Relaxed structures: Ti4V2C3N3

One point defect at a time was put into Ti4V2C3N3: C-on-N antisite (site 2 of 3); C-on-N antisite (site 3 of 3); C interstitial. The perfect cell has 48 atoms. Its lattice was held, and the atoms relaxed.

Ti4V2C3N3 (P3m1), relaxed in PBEsol:
{"group": "P3m1", "cell": {"a": 2.966, "c": 14.523}, "sites": [["C", "1b", "1/3", "2/3", 0.9163], ["C", "1c", "2/3", "1/3", 0.0776], ["C", "1c", "2/3", "1/3", 0.5862], ["N", "1a", 0, 0, 0.248], ["N", "1a", 0, 0, 0.7558], ["N", "1b", "1/3", "2/3", 0.4148], ["Ti", "1a", 0, 0, 0.5011], ["Ti", "1b", "1/3", "2/3", 0.1623], ["Ti", "1b", "1/3", "2/3", 0.6704], ["Ti", "1c", "2/3", "1/3", 0.3321], ["V", "1a", 0, 0, 0.9963], ["V", "1c", "2/3", "1/3", 0.8389]]}

A neutral C-on-N antisite (site 2 of 3) in Ti4V2C3N3 (P3m1), 48-atom cell, relaxed in r2SCAN (doubtful: the cells may differ in a second way, such as a distortion that only some of them made, so their differences needn't come from the stated change):
{"group": "P3m1", "cell": {"a": 5.974, "c": 14.624}, "sites": [["C", "1a", 0, 0, 0.4149], ["C", "1a", 0, 0, 0.9181], ["C", "1c", "2/3", "1/3", 0.0771], ["C", "1c", "2/3", "1/3", 0.5871], ["C", "3d", 0.0005, 0.5003, 0.9154], ["C", "3d", 0.1669, 0.3338, 0.0781], ["C", "3d", 0.1673, 0.3347, 0.5866], ["N", "1b", "1/3", "2/3", 0.247], ["N", "1b", "1/3", "2/3", 0.7564], ["N", "3d", 0, 0.5, 0.4144], ["N", "3d", 0.333, 0.1665, 0.7552], ["N", "3d", 0.3346, 0.1673, 0.2479], ["Ti", "1a", 0, 0, 0.1627], ["Ti", "1a", 0, 0, 0.6691], ["Ti", "1b", "1/3", "2/3", 0.5022], ["Ti", "1c", "2/3", "1/3", 0.3317], ["Ti", "3d", 0, 0.5, 0.6706], ["Ti", "3d", 0.0005, 0.5003, 0.161], ["Ti", "3d", 0.1659, 0.3318, 0.3329], ["Ti", "3d", 0.3335, 0.1668, 0.501], ["V", "1b", "1/3", "2/3", 0.9942], ["V", "1c", "2/3", "1/3", 0.8419], ["V", "3d", 0.1594, 0.3189, 0.8394], ["V", "3d", 0.327, 0.1635, 0.9966]]}

A neutral C-on-N antisite (site 3 of 3) in Ti4V2C3N3 (P3m1), 48-atom cell, relaxed in r2SCAN:
{"group": "P3m1", "cell": {"a": 5.974, "c": 14.624}, "sites": [["C", "1a", 0, 0, 0.7562], ["C", "1b", "1/3", "2/3", 0.0789], ["C", "1b", "1/3", "2/3", 0.5853], ["C", "1c", "2/3", "1/3", 0.9166], ["C", "3d", 0.1667, 0.3335, 0.9164], ["C", "3d", 0.3334, 0.1667, 0.0778], ["C", "3d", 0.3343, 0.1671, 0.5859], ["N", "1a", 0, 0, 0.2483], ["N", "1c", "2/3", "1/3", 0.4144], ["N", "3d", 0.1667, 0.3333, 0.4145], ["N", "3d", 0.5001, 0.0002, 0.7558], ["N", "3d", 0.5001, 0.0003, 0.2482], ["Ti", "1a", 0, 0, 0.501], ["Ti", "1b", "1/3", "2/3", 0.3325], ["Ti", "1c", "2/3", "1/3", 0.1611], ["Ti", "1c", "2/3", "1/3", 0.6698], ["Ti", "3d", 0.1666, 0.3332, 0.6709], ["Ti", "3d", 0.1669, 0.3338, 0.1618], ["Ti", "3d", 0.3335, 0.1668, 0.332], ["Ti", "3d", 0.5001, 0.0002, 0.5014], ["V", "1a", 0, 0, 0.9965], ["V", "1b", "1/3", "2/3", 0.8408], ["V", "3d", 0.0041, 0.502, 0.996], ["V", "3d", 0.3241, 0.1621, 0.8388]]}

A neutral C-on-N antisite (site 3 of 3) in Ti4V2C3N3 (P3m1), 48-atom cell, relaxed in PBEsol:
{"group": "P3m1", "cell": {"a": 5.931, "c": 14.523}, "sites": [["C", "1a", 0, 0, 0.7564], ["C", "1b", "1/3", "2/3", 0.0785], ["C", "1b", "1/3", "2/3", 0.5855], ["C", "1c", "2/3", "1/3", 0.9167], ["C", "3d", 0.1667, 0.3334, 0.9165], ["C", "3d", 0.3335, 0.1668, 0.0775], ["C", "3d", 0.334, 0.167, 0.586], ["N", "1a", 0, 0, 0.248], ["N", "1c", "2/3", "1/3", 0.4147], ["N", "3d", 0.1667, 0.3333, 0.4148], ["N", "3d", 0.5001, 0.0002, 0.248], ["N", "3d", 0.5002, 0.0004, 0.7561], ["Ti", "1a", 0, 0, 0.5007], ["Ti", "1b", "1/3", "2/3", 0.3323], ["Ti", "1c", "2/3", "1/3", 0.1619], ["Ti", "1c", "2/3", "1/3", 0.6701], ["Ti", "3d", 0.1668, 0.3336, 0.671], ["Ti", "3d", 0.1668, 0.3336, 0.1623], ["Ti", "3d", 0.3335, 0.1667, 0.332], ["Ti", "3d", 0.5001, 0.0003, 0.501], ["V", "1a", 0, 0, 0.9966], ["V", "1b", "1/3", "2/3", 0.8398], ["V", "3d", 0.0034, 0.5017, 0.9964], ["V", "3d", 0.3264, 0.1632, 0.8381]]}

A neutral C interstitial in Ti4V2C3N3 (P3m1), 48-atom cell, relaxed in r2SCAN:
49
Lattice="5.9736 0 0 -2.9868 5.1733 0 0 0 14.6243" pbc="T T T"
C 1.497 0.879 1.114
C 4.484 0.879 1.129
C -0.002 3.464 1.124
C 2.996 3.464 1.124
Ti 0.005 1.761 2.333
Ti 2.989 1.761 2.333
Ti -1.49 4.346 2.315
Ti 1.497 4.354 2.351
N 0.011 0.072 3.577
N 2.983 0.072 3.577
N 1.497 2.649 3.581
N -1.49 2.662 3.577
Ti 1.497 0.951 4.799
Ti 4.484 0.963 4.802
Ti -0.008 3.549 4.794
Ti 3.002 3.549 4.794
N 1.497 4.489 5.94
N -0.01 1.837 5.972
N 3.004 1.837 5.972
N -1.49 4.395 6.017
Ti 1.497 2.87 7.115
Ti -0.023 0.055 7.256
Ti 3.018 0.055 7.256
Ti -1.49 2.659 7.308
C 1.497 1.311 8.132
C 4.484 0.879 8.542
C -0.006 3.465 8.563
C 3.001 3.465 8.563
C 1.497 0.342 8.934
Ti -0.007 1.693 9.781
Ti 3.002 1.693 9.781
Ti 1.497 4.262 9.764
Ti -1.49 4.084 10.124
N 1.497 2.528 11.014
N 4.484 2.379 11.118
N 0.024 5.089 11.104
N 2.97 5.089 11.104
V 4.484 0.7 12.226
V 1.497 0.898 12.344
V 0.128 3.375 12.332
V 2.867 3.375 12.332
C 0 1.685 13.408
C 2.994 1.685 13.408
C -1.49 4.273 13.369
C 1.497 4.281 13.455
V 4.484 2.538 14.522
V 1.497 2.613 14.605
V 0.027 5.167 14.56
V 2.967 5.167 14.56

A neutral C interstitial in Ti4V2C3N3 (P3m1), 48-atom cell, relaxed in PBEsol:
49
Lattice="5.9314 0 0 -2.9657 5.1367 0 0 0 14.5231" pbc="T T T"
C 1.487 0.868 1.1
C 4.452 0.87 1.116
C -0.003 3.438 1.108
C 2.976 3.438 1.108
Ti 0.005 1.747 2.324
Ti 2.968 1.747 2.324
Ti -1.479 4.318 2.309
Ti 1.487 4.32 2.337
N 0.011 0.071 3.548
N 2.962 0.071 3.548
N -1.479 2.645 3.549
N 1.487 2.63 3.552
Ti 1.487 0.945 4.765
Ti 4.452 0.958 4.764
Ti -0.004 3.526 4.76
Ti 2.978 3.526 4.76
N -0.006 1.826 5.941
N 2.979 1.826 5.941
N 1.487 4.466 5.898
N -1.479 4.367 5.978
Ti 1.487 2.862 7.059
Ti -0.023 0.07 7.194
Ti 2.997 0.07 7.194
Ti -1.479 2.643 7.25
C 1.487 1.322 8.094
C 4.452 0.874 8.485
C -0.008 3.446 8.506
C 2.981 3.446 8.506
C 1.487 0.312 8.854
Ti -0.002 1.671 9.726
Ti 2.975 1.671 9.726
Ti 1.487 4.235 9.711
Ti -1.479 4.034 10.055
N 1.487 2.51 10.943
N 0.017 5.058 11.03
N 2.956 5.058 11.03
N 4.452 2.362 11.066
V 4.452 0.722 12.149
V 1.487 0.881 12.228
V 0.116 3.343 12.225
V 2.857 3.343 12.225
C 0.001 1.67 13.32
C 2.972 1.67 13.32
C -1.479 4.241 13.28
C 1.487 4.243 13.355
V 4.452 2.531 14.436
V 1.487 2.575 14.496
V 0.023 5.128 14.462
V 2.95 5.128 14.462
